Relaxed structures: SrPd3Au2

In SrPd3Au2, every Sr atom was replaced by Ca, Ba or La. Each began in the structure of SrPd3Au2, and the atoms and the lattice relaxed within its symmetry.

SrPd3Au2 (P6/mmm), relaxed in LDA (Quantum ESPRESSO):
{"group": "P6/mmm", "cell": {"a": 5.4, "c": 4.407}, "sites": [["Au", "2c", "1/3", "2/3", 0], ["Pd", "3g", 0, 0.5, 0.5], ["Sr", "1a", 0, 0, 0]]}

SrPd3Au2 (P6/mmm), relaxed in MS-B86bl (VASP):
{"group": "P6/mmm", "cell": {"a": 5.52, "c": 4.442}, "sites": [["Au", "2c", "1/3", "2/3", 0], ["Pd", "3g", 0, 0.5, 0.5], ["Sr", "1a", 0, 0, 0]]}

CaPd3Au2 (P6/mmm), relaxed in MS-B86bl (VASP):
{"group": "P6/mmm", "cell": {"a": 5.395, "c": 4.484}, "sites": [["Au", "2c", "1/3", "2/3", 0], ["Ca", "1a", 0, 0, 0], ["Pd", "3g", 0, 0.5, 0.5]]}

BaPd3Au2 (P6/mmm), relaxed in PBEsol (our DFT code):
{"group": "P6/mmm", "cell": {"a": 5.587, "c": 4.398}, "sites": [["Au", "2c", "1/3", "2/3", 0], ["Ba", "1a", 0, 0, 0], ["Pd", "3g", 0, 0.5, 0.5]]}

BaPd3Au2 (P6/mmm), relaxed in LDA (Quantum ESPRESSO):
{"group": "P6/mmm", "cell": {"a": 5.544, "c": 4.35}, "sites": [["Au", "2c", "1/3", "2/3", 0], ["Ba", "1a", 0, 0, 0], ["Pd", "3g", 0, 0.5, 0.5]]}

BaPd3Au2 (P6/mmm), relaxed in MS-B86bl (VASP):
{"group": "P6/mmm", "cell": {"a": 5.658, "c": 4.388}, "sites": [["Au", "2c", "1/3", "2/3", 0], ["Ba", "1a", 0, 0, 0], ["Pd", "3g", 0, 0.5, 0.5]]}

LaPd3Au2 (P6/mmm), relaxed in PBEsol (our DFT code):
{"group": "P6/mmm", "cell": {"a": 5.441, "c": 4.429}, "sites": [["Au", "2c", "1/3", "2/3", 0], ["La", "1a", 0, 0, 0], ["Pd", "3g", 0, 0.5, 0.5]]}

LaPd3Au2 (P6/mmm), relaxed in MS-B86bl (VASP):
{"group": "P6/mmm", "cell": {"a": 5.476, "c": 4.435}, "sites": [["Au", "2c", "1/3", "2/3", 0], ["La", "1a", 0, 0, 0], ["Pd", "3g", 0, 0.5, 0.5]]}

LaPd3Au2 (P6/mmm), held on the lattice of SrPd3Au2, relaxed in r2SCAN (our DFT code):
{"group": "P6/mmm", "cell": {"a": 5.52, "c": 4.471}, "sites": [["Au", "2c", "1/3", "2/3", 0], ["La", "1a", 0, 0, 0], ["Pd", "3g", 0, 0.5, 0.5]]}

LaPd3Au2 (P6/mmm), held on the lattice of SrPd3Au2, relaxed in PBEsol (our DFT code):
{"group": "P6/mmm", "cell": {"a": 5.455, "c": 4.448}, "sites": [["Au", "2c", "1/3", "2/3", 0], ["La", "1a", 0, 0, 0], ["Pd", "3g", 0, 0.5, 0.5]]}

LaPd3Au2 (P6/mmm), held on the lattice of SrPd3Au2, relaxed in MS-B86bl (VASP):
{"group": "P6/mmm", "cell": {"a": 5.521, "c": 4.442}, "sites": [["Au", "2c", "1/3", "2/3", 0], ["La", "1a", 0, 0, 0], ["Pd", "3g", 0, 0.5, 0.5]]}
